Relaxed structures: Li6NBr3

In Li6NBr3, every Br atom was replaced by Cl or I. Each began in the structure of Li6NBr3, and the atoms and the lattice relaxed within its symmetry.

Li6NBr3 (I4/m), unstable to distortion according to a learned potential, relaxed in r2SCAN (VASP):
{"group": "I4/m", "cell": {"a": 6.301, "c": 8.91}, "sites": [["Br", "2a", 0, 0, 0], ["Br", "4d", 0, 0.5, 0.25], ["Li", "4e", 0, 0, 0.2866], ["Li", "8h", 0.1227, 0.7206, 0.5], ["N", "2b", 0, 0, 0.5]]}

Li6NBr3 (I4/m), unstable to distortion according to a learned potential, relaxed in PBEsol+D3(BJ) (SIESTA):
{"group": "I4/m", "cell": {"a": 6.058, "c": 8.856}, "sites": [["Br", "2b", 0, 0, 0.5], ["Br", "4d", 0, 0.5, 0.25], ["Li", "4e", 0, 0, 0.2146], ["Li", "8h", 0.1342, 0.2829, 0], ["N", "2a", 0, 0, 0]]}

Li6NCl3 (I4/m), unstable to distortion according to a learned potential, relaxed in r2SCAN (VASP):
{"group": "I4/m", "cell": {"a": 6.043, "c": 8.462}, "sites": [["Cl", "2b", 0, 0, 0.5], ["Cl", "4d", 0, 0.5, 0.25], ["Li", "4e", 0, 0, 0.222], ["Li", "8h", 0.1252, 0.2909, 0], ["N", "2a", 0, 0, 0]]}

Li6NCl3 (I4/m), unstable to distortion according to a learned potential, relaxed in PBEsol+D3(BJ) (SIESTA):
{"group": "I4/m", "cell": {"a": 5.823, "c": 8.441}, "sites": [["Cl", "2b", 0, 0, 0.5], ["Cl", "4d", 0, 0.5, 0.25], ["Li", "4e", 0, 0, 0.2226], ["Li", "8h", 0.1369, 0.2942, 0], ["N", "2a", 0, 0, 0]]}

Li6NI3 (I4/m), relaxed in r2SCAN (VASP):
{"group": "I4/m", "cell": {"a": 6.714, "c": 9.573}, "sites": [["I", "2b", 0, 0, 0.5], ["I", "4d", 0, 0.5, 0.25], ["Li", "4e", 0, 0, 0.2013], ["Li", "8h", 0.1165, 0.2639, 0], ["N", "2a", 0, 0, 0]]}

Li6NI3 (I4/m), relaxed in PBEsol+D3(BJ) (SIESTA):
{"group": "I4/m", "cell": {"a": 6.414, "c": 9.456}, "sites": [["I", "2b", 0, 0, 0.5], ["I", "4d", 0, 0.5, 0.25], ["Li", "4e", 0, 0, 0.2032], ["Li", "8h", 0.1289, 0.7319, 0], ["N", "2a", 0, 0, 0]]}

Li6NCl3 (I4/m), held on the lattice of Li6NBr3, relaxed in PBE (VASP):
{"group": "I4/m", "cell": {"a": 6.354, "c": 8.919}, "sites": [["Cl", "2b", 0, 0, 0.5], ["Cl", "4d", 0, 0.5, 0.25], ["Li", "4e", 0, 0, 0.2179], ["Li", "8h", 0.1181, 0.2834, 0], ["N", "2a", 0, 0, 0]]}

Li6NCl3 (I4/m), held on the lattice of Li6NBr3, relaxed in r2SCAN (VASP):
{"group": "I4/m", "cell": {"a": 6.302, "c": 8.91}, "sites": [["Cl", "2a", 0, 0, 0], ["Cl", "4d", 0, 0.5, 0.25], ["Li", "4e", 0, 0, 0.2824], ["Li", "8h", 0.1201, 0.7152, 0.5], ["N", "2b", 0, 0, 0.5]]}

Li6NCl3 (I4/m), held on the lattice of Li6NBr3, relaxed in PBEsol+D3(BJ) (SIESTA):
{"group": "I4/m", "cell": {"a": 6.059, "c": 8.856}, "sites": [["Cl", "2b", 0, 0, 0.5], ["Cl", "4d", 0, 0.5, 0.25], ["Li", "4e", 0, 0, 0.2182], ["Li", "8h", 0.1355, 0.7116, 0], ["N", "2a", 0, 0, 0]]}
